Relaxed structures: BaCaIr2N2

One point defect at a time was put into BaCaIr2N2: Ba vacancy; Ir vacancy; N interstitial. The perfect cell has 24 atoms. Its lattice was held, and the atoms relaxed.

A neutral Ba vacancy in BaCaIr2N2 (P-4m2), 24-atom cell, relaxed in r2SCAN:
{"group": "I-4m2", "cell": {"a": 7.503, "c": 15.793}, "sites": [["Ba", "2b", 0, 0, 0.5], ["Ba", "4f", 0, 0.5, 0.5083], ["Ca", "2c", 0, 0.5, 0.25], ["Ca", "2d", 0, 0.5, 0.75], ["Ca", "4e", 0, 0, 0.2346], ["Ir", "16j", 0.2299, 0.2506, 0.3565], ["N", "8i", 0, 0.235, 0.6459], ["N", "8i", 0, 0.2649, 0.1377]]}

A neutral Ba vacancy in BaCaIr2N2 (P-4m2), 24-atom cell, relaxed in PBEsol:
{"group": "I-4m2", "cell": {"a": 7.469, "c": 15.514}, "sites": [["Ba", "2a", 0, 0, 0], ["Ba", "4f", 0, 0.5, 0.009], ["Ca", "2c", 0, 0.5, 0.25], ["Ca", "2d", 0, 0.5, 0.75], ["Ca", "4e", 0, 0, 0.2672], ["Ir", "16j", 0.2272, 0.2506, 0.8555], ["N", "8i", 0, 0.2329, 0.1467], ["N", "8i", 0, 0.2668, 0.6373]]}

A neutral Ir vacancy in BaCaIr2N2 (P-4m2), 24-atom cell, relaxed in r2SCAN:
23
Lattice="0 7.5026 0 -7.5026 0 0 3.7513 3.7513 7.8964" pbc="T T T"
N -3.646 1.876 2.108
N -0.105 1.876 2.108
N -3.754 5.627 2.243
Ir -1.876 5.627 2.248
N 0.003 5.627 2.243
Ir -1.876 1.876 2.288
Ir -5.627 5.627 2.259
Ca -3.746 3.748 3.969
Ca -0.005 3.748 3.969
Ca -3.746 7.506 3.969
Ca -0.005 7.506 3.969
N -1.876 3.749 5.683
N 1.876 3.744 5.667
Ir -1.876 5.627 5.689
Ir 1.876 5.627 5.662
N -1.876 7.505 5.683
N 1.876 7.509 5.667
Ir -1.876 9.378 5.677
Ir 1.876 9.378 5.664
Ba -3.749 3.749 7.882
Ba -0.002 3.749 7.882
Ba -3.749 7.505 7.882
Ba -0.002 7.505 7.882

A neutral Ir vacancy in BaCaIr2N2 (P-4m2), 24-atom cell, relaxed in PBEsol:
23
Lattice="0 7.4692 0 -7.4692 0 0 3.7346 3.7346 7.7571" pbc="T T T"
N -3.638 1.867 2.051
N -0.097 1.867 2.051
Ir -5.602 5.602 2.231
N -3.736 5.602 2.205
Ir -1.867 5.602 2.219
N 0.002 5.602 2.205
Ir -1.867 1.867 2.266
Ca -3.734 3.725 3.896
Ca -0.001 3.725 3.896
Ca -3.734 7.478 3.896
Ca -0.001 7.478 3.896
N -1.867 3.734 5.575
N 1.867 3.728 5.579
Ir -1.867 5.602 5.567
Ir 1.867 5.602 5.554
N -1.867 7.47 5.575
N 1.867 7.475 5.579
Ir -1.867 9.336 5.564
Ir 1.867 9.336 5.588
Ba -3.729 3.735 7.748
Ba -0.006 3.735 7.748
Ba -3.729 7.469 7.748
Ba -0.006 7.469 7.748

A neutral N interstitial in BaCaIr2N2 (P-4m2), 24-atom cell, relaxed in r2SCAN:
{"group": "I-4m2", "cell": {"a": 7.503, "c": 15.793}, "sites": [["Ba", "8g", 0.2436, 0.2436, 0.5], ["Ca", "8h", 0.2496, 0.2504, 0.75], ["Ir", "4e", 0, 0, 0.1274], ["Ir", "4e", 0, 0, 0.3511], ["Ir", "4f", 0, 0.5, 0.1439], ["Ir", "4f", 0, 0.5, 0.645], ["N", "2a", 0, 0, 0], ["N", "8i", 0, 0.2504, 0.3555], ["N", "8i", 0, 0.2534, 0.8585]]}

A neutral N interstitial in BaCaIr2N2 (P-4m2), 24-atom cell, relaxed in PBEsol:
{"group": "I-4m2", "cell": {"a": 7.469, "c": 15.514}, "sites": [["Ba", "8g", 0.2428, 0.2428, 0.5], ["Ca", "8h", 0.2497, 0.2503, 0.75], ["Ir", "4e", 0, 0, 0.1271], ["Ir", "4e", 0, 0, 0.3505], ["Ir", "4f", 0, 0.5, 0.1447], ["Ir", "4f", 0, 0.5, 0.6462], ["N", "2a", 0, 0, 0], ["N", "8i", 0, 0.2502, 0.3556], ["N", "8i", 0, 0.2528, 0.858]]}
